Relaxed structures: TiSiC2

A uniaxial stress strained TiSiC2 along [100]. Positive strain is tensile. Indices refer to the conventional cell of the ordered crystal (P-4m2). The atoms and the rest of the lattice relaxed, so that the only stress is the imposed one.

TiSiC2 (P-4m2), relaxed in SCAN+rVV10 (VASP):
{"group": "P-4m2", "cell": {"a": 3.185, "c": 4.608}, "sites": [["C", "2g", 0, 0.5, 0.2287], ["Si", "1b", 0.5, 0.5, 0], ["Ti", "1d", 0, 0, 0.5]]}

TiSiC2 (P-4m2), relaxed in SCAN (VASP):
{"group": "P-4m2", "cell": {"a": 3.188, "c": 4.612}, "sites": [["C", "2g", 0, 0.5, 0.2287], ["Si", "1b", 0.5, 0.5, 0], ["Ti", "1d", 0, 0, 0.5]]}

TiSiC2 (P-4m2), +0.8% uniaxial strain along [100], relaxed in r2SCAN (VASP):
{"group": "Pmm2", "cell": {"a": 3.19, "b": 3.216, "c": 4.603}, "sites": [["C", "1b", 0, 0.5, 0.229], ["C", "1c", 0.5, 0, 0.7717], ["Si", "1d", 0.5, 0.5, 0], ["Ti", "1a", 0, 0, 0.4993]]}

TiSiC2 (P-4m2), +0.8% uniaxial strain along [100], relaxed in PBEsol (VASP):
{"group": "Pmm2", "cell": {"a": 3.177, "b": 3.203, "c": 4.59}, "sites": [["C", "1b", 0, 0.5, 0.2304], ["C", "1c", 0.5, 0, 0.7704], ["Si", "1d", 0.5, 0.5, 0.9999], ["Ti", "1a", 0, 0, 0.4992]]}

TiSiC2 (P-4m2), +0.8% uniaxial strain along [100], relaxed in SCAN+rVV10 (VASP):
{"group": "Pmm2", "cell": {"a": 3.184, "b": 3.211, "c": 4.592}, "sites": [["C", "1b", 0, 0.5, 0.2292], ["C", "1c", 0.5, 0, 0.7716], ["Si", "1d", 0.5, 0.5, 0], ["Ti", "1a", 0, 0, 0.4993]]}

TiSiC2 (P-4m2), +0.8% uniaxial strain along [100], relaxed in SCAN (VASP):
{"group": "Pmm2", "cell": {"a": 3.187, "b": 3.213, "c": 4.596}, "sites": [["C", "1b", 0, 0.5, 0.2292], ["C", "1c", 0.5, 0, 0.7716], ["Si", "1d", 0.5, 0.5, 0], ["Ti", "1a", 0, 0, 0.4993]]}

TiSiC2 (P-4m2), +1.6% uniaxial strain along [100], relaxed in r2SCAN (VASP):
{"group": "Pmm2", "cell": {"a": 3.189, "b": 3.241, "c": 4.587}, "sites": [["C", "1b", 0, 0.5, 0.2295], ["C", "1c", 0.5, 0, 0.7719], ["Si", "1d", 0.5, 0.5, 0], ["Ti", "1a", 0, 0, 0.4985]]}

TiSiC2 (P-4m2), +1.6% uniaxial strain along [100], relaxed in PBEsol (VASP):
{"group": "Pmm2", "cell": {"a": 3.177, "b": 3.229, "c": 4.573}, "sites": [["C", "1b", 0, 0.5, 0.231], ["C", "1c", 0.5, 0, 0.7707], ["Si", "1d", 0.5, 0.5, 0.9998], ["Ti", "1a", 0, 0, 0.4985]]}

TiSiC2 (P-4m2), +1.6% uniaxial strain along [100], relaxed in SCAN+rVV10 (VASP):
{"group": "Pmm2", "cell": {"a": 3.184, "b": 3.236, "c": 4.576}, "sites": [["C", "1b", 0, 0.5, 0.2297], ["C", "1c", 0.5, 0, 0.7717], ["Si", "1d", 0.5, 0.5, 0.9999], ["Ti", "1a", 0, 0, 0.4986]]}

TiSiC2 (P-4m2), +1.6% uniaxial strain along [100], relaxed in SCAN (VASP):
{"group": "Pmm2", "cell": {"a": 3.187, "b": 3.239, "c": 4.58}, "sites": [["C", "1b", 0, 0.5, 0.2296], ["C", "1c", 0.5, 0, 0.7718], ["Si", "1d", 0.5, 0.5, 0], ["Ti", "1a", 0, 0, 0.4986]]}

TiSiC2 (P-4m2), +2.4% uniaxial strain along [100], relaxed in r2SCAN (VASP):
{"group": "Pmm2", "cell": {"a": 3.189, "b": 3.267, "c": 4.571}, "sites": [["C", "1b", 0, 0.5, 0.23], ["C", "1c", 0.5, 0, 0.7721], ["Si", "1d", 0.5, 0.5, 0.0001], ["Ti", "1a", 0, 0, 0.4978]]}

TiSiC2 (P-4m2), +2.4% uniaxial strain along [100], relaxed in PBEsol (VASP):
{"group": "Pmm2", "cell": {"a": 3.177, "b": 3.254, "c": 4.555}, "sites": [["C", "1b", 0, 0.5, 0.2315], ["C", "1c", 0.5, 0, 0.771], ["Si", "1d", 0.5, 0.5, 0.9998], ["Ti", "1a", 0, 0, 0.4977]]}

TiSiC2 (P-4m2), +2.4% uniaxial strain along [100], relaxed in SCAN+rVV10 (VASP):
{"group": "Pmm2", "cell": {"a": 3.184, "b": 3.262, "c": 4.559}, "sites": [["C", "1b", 0, 0.5, 0.2302], ["C", "1c", 0.5, 0, 0.772], ["Si", "1d", 0.5, 0.5, 0], ["Ti", "1a", 0, 0, 0.4978]]}

TiSiC2 (P-4m2), +2.4% uniaxial strain along [100], relaxed in SCAN (VASP):
{"group": "Pmm2", "cell": {"a": 3.187, "b": 3.264, "c": 4.564}, "sites": [["C", "1b", 0, 0.5, 0.2301], ["C", "1c", 0.5, 0, 0.772], ["Si", "1d", 0.5, 0.5, 0], ["Ti", "1a", 0, 0, 0.4979]]}

TiSiC2 (P-4m2), +2.4% uniaxial strain along [100], other dimensions held, relaxed in r2SCAN (VASP):
{"group": "Pmm2", "cell": {"a": 3.19, "b": 3.267, "c": 4.62}, "sites": [["C", "1b", 0, 0.5, 0.23], ["C", "1c", 0.5, 0, 0.7719], ["Si", "1d", 0.5, 0.5, 0.0002], ["Ti", "1a", 0, 0, 0.498]]}

TiSiC2 (P-4m2), +2.4% uniaxial strain along [100], other dimensions held, relaxed in PBEsol (VASP):
{"group": "Pmm2", "cell": {"a": 3.178, "b": 3.254, "c": 4.607}, "sites": [["C", "1b", 0, 0.5, 0.2315], ["C", "1c", 0.5, 0, 0.7708], ["Si", "1d", 0.5, 0.5, 0.9999], ["Ti", "1a", 0, 0, 0.4978]]}

TiSiC2 (P-4m2), +2.4% uniaxial strain along [100], other dimensions held, relaxed in SCAN+rVV10 (VASP):
{"group": "Pmm2", "cell": {"a": 3.185, "b": 3.262, "c": 4.607}, "sites": [["C", "1b", 0, 0.5, 0.2302], ["C", "1c", 0.5, 0, 0.7718], ["Si", "1d", 0.5, 0.5, 0.0001], ["Ti", "1a", 0, 0, 0.4979]]}

TiSiC2 (P-4m2), +2.4% uniaxial strain along [100], other dimensions held, relaxed in SCAN (VASP):
{"group": "Pmm2", "cell": {"a": 3.188, "b": 3.264, "c": 4.612}, "sites": [["C", "1b", 0, 0.5, 0.2301], ["C", "1c", 0.5, 0, 0.7718], ["Si", "1d", 0.5, 0.5, 0.0001], ["Ti", "1a", 0, 0, 0.498]]}
